TiCoB3 (Cmcm)

The starting structure is a calculated one from the Alexandria database (agm002137326).

Method
r2SCAN: meta-GGA DFT (our DFT code), gave the structure
HSE06: hybrid DFT (our DFT code), at the r2SCAN geometry
PBEsol: plane-wave DFT (our DFT code), relaxed for itself
PET-OMat-S: machine-learned potential, relaxed for itself

Computing times, on virtual CPUs of a shared AMD EPYC server
Method | k-points | One run
r2SCAN (our DFT code) | 10×10×10 | 77 s on 1 CPU
r2SCAN (VASP) | 10×10×10 | not given
PBEsol (our DFT code) | 10×10×10 | 64 s on 1 CPU
r2SCAN+rVV10 (our DFT code) | 10×10×10 | 52 s on 1 CPU
HSE06 (our DFT code) | 10×10×10 | 2.1 min on 8 CPUs
HISS (our DFT code) | 10×10×10 | 2 min on 8 CPUs
PET-OMat-S | n/a | under 1 s on 1 CPU
PBEsol+DMFT (w2dynamics) | 12×12×12 | not given
One run is the wall time to compute the 10-atom cell from scratch, at fixed geometry with those k-points, plus any analysis of its bands, orbitals and charges, which differs between methods. DMFT's k-points and times are for primitive cells, which can have fewer atoms, and one run covers its bands and all the iterations of its loop.

The properties listed below are for a state with no moment on Co. HSE06 tends to make a metal's bands too wide and its moments too large, so a GGA is often nearer to measurement. The density of states is a broadened average over interpolated bands, and can be 20% or more from the value at the Fermi level itself.

Properties
Method | Formation energy (eV/atom) | Volume per atom (Å³) | Bulk modulus (GPa) | Density of states within 0.4 eV of E_F (states/eV per atom)
r2SCAN | −0.759 | 8.16 | n/a | 0.25
HSE06 | n/a | n/a | n/a | 0.13
PBEsol | −0.836 | 8.06 | n/a | 0.30
PET-OMat-S | −0.741 | 8.26 | 263 | n/a

It has no band gap in r2SCAN, and the states at the Fermi level are mainly Co d and Ti d. It has none in HSE06 or HISS either. Dynamical mean-field theory (PBEsol+DMFT in w2dynamics; U = 7.3 eV and J = 0.88 eV on Co d; U = 3.7 eV and J = 0.57 eV on Ti d) describes the paramagnet at 600 K. Such results depend on U and J. The paramagnet is a Fermi liquid. It has a mass enhancement of 1.2 and no large unscreened d moment.

Stability
At 0 K, PET-OMat-S finds no imaginary vibration in a supercell of 40 atoms.

Structure
The crystal is orthorhombic (Cmcm). Its primitive cell in fractional coordinates:
a, b, c = 3.004, 3.12, 8.849 Å; α, β, γ = 79.85°, 90°, 90°
B 0.75 0.6271 0.7458
B 0.25 0.3729 0.2542
B 0.75 0.5253 0.9494
B 0.25 0.4747 0.0506
B 0.75 0.3195 0.3611
B 0.25 0.6805 0.6389
Ti 0.75 0.9242 0.1517
Ti 0.25 0.0758 0.8483
Co 0.75 0.2045 0.591
Co 0.25 0.7955 0.409